Crystal record: HfVGa4 (Pmmm)

The starting structure is that of HfB2 (P6/mmm), with B replaced by Ga and half of the Hf replaced by V in one ordered arrangement.

How was it computed?
The geometry is from PBE (GPAW, 550 eV cutoff) under symmetry constraints. Single-point runs followed with LDA (VASP). Values from the machine-learned potential PET-OMat-S follow a separate relaxation.

Computing times, on virtual CPUs of a shared server
Method | k-points | One run
PBE (GPAW) | 9×12×4 | 2.3 min on 4 CPUs
LDA (VASP) | 9×12×4 | not given
PET-OMat-S | n/a | under 1 s on 1 CPU
One run is the wall time to compute the 6-atom cell from scratch, at fixed geometry with those k-points, plus any analysis of its bands, orbitals and charges, which differs between methods.

The density of states is a broadened average over interpolated bands, and can be 20% or more from the value at the Fermi level itself. Bulk HfVGa4 was computed with parallel spins. At its relaxed geometry under PBE, the lower of two antiparallel starts ends within 15 meV per magnetic atom, so the true order is left open.

What does the calculation predict?
Property | PBE | PET-OMat-S | LDA
Formation energy (eV/atom) | −0.130 | −0.133 | n/a
Spin moment per atom (μB) | 0.15 | n/a | 0.11
Volume per atom (Å³) | 16.74 | 16.59 | n/a
Bulk modulus (GPa) | n/a | 100 | n/a
Density of states at E_F (states/eV per atom) | 0.51 | n/a | 0.59

It has no band gap in PBE, and the states at the Fermi level are mainly V d and Hf d.

What is known of its stability?
At 0 K, PET-OMat-S finds no imaginary vibration in a supercell of 48 atoms.

Where are the atoms?
Orthorhombic, Pmmm (No. 47), with a = 2.858 Å, b = 4.061 Å, c = 8.653 Å
V 1a (0, 0, 0)
Ga 2t (1/2, 1/2, 0.150), 2s (1/2, 0, 0.326)
Hf 1g (0, 1/2, 1/2)